MgAg2SiO4 (I-4)

MgAg2SiO4 was derived from MgAg2SiS4 (I-4; itself made from AgInTe2 by substitution) by replacing S by O.

We optimised the atoms and lattice with plane-wave PBEsol in VASP, keeping the symmetry. We then ran the hybrid HSE06@PBE (GPAW) and MS2 (VASP) on the result. For comparison we relaxed it with the machine-learned potential MACE-MPA-0.

Computing times, on virtual CPUs of a shared server
Method | k-points | One run
PBEsol (VASP) | 8×8×8 | not given
MS2 (VASP) | 8×8×8 | not given
HSE06@PBE (GPAW) | 5×5×5 | 7.2 min on 8 CPUs
MACE-MPA-0 | n/a | 8.6 s on 1 CPU
One run is the wall time to compute the 8-atom cell from scratch, at fixed geometry with those k-points, plus any analysis of its bands, orbitals and charges, which differs between methods.

The crystal is tetragonal (I-4). Its primitive cell in extended XYZ format, in Å:
8
Lattice="2.4509 -2.4509 -4.268 -2.4509 2.4509 -4.268 2.4509 2.4509 4.268" pbc="T T T"
Mg 0 2.451 -2.134
Si 0 0 -4.268
O 0.763 1.102 -3.311
O 1.102 -0.763 -5.225
O 1.349 3.214 -0.957
O 1.688 1.349 0.957
Ag 0 0 0
Ag 2.451 0 -2.134

Mg has 4 O at 1.95 Å; Si has 4 O at 1.65 Å; Ag has 4 O at 2.33 to 2.36 Å.

Property | Method and value
Band gap (eV) | PBEsol gives 0.57, HSE06@PBE gives 2.25, MS2 gives 0.70
Formation energy (eV/atom) | PBEsol gives −1.796, MACE-MPA-0 gives −1.884
Volume per atom (Å³) | PBEsol gives 12.82, MACE-MPA-0 gives 13.62
Harmonic-mean electron mass (m_e) | PBEsol gives 0.354, MS2 gives 0.349

In PBEsol the gap is indirect; the valence edge is mainly Ag d and O p; the conduction edge is mainly Ag s and O s.

At 0 K, MACE-MPA-0 finds it unstable against strain.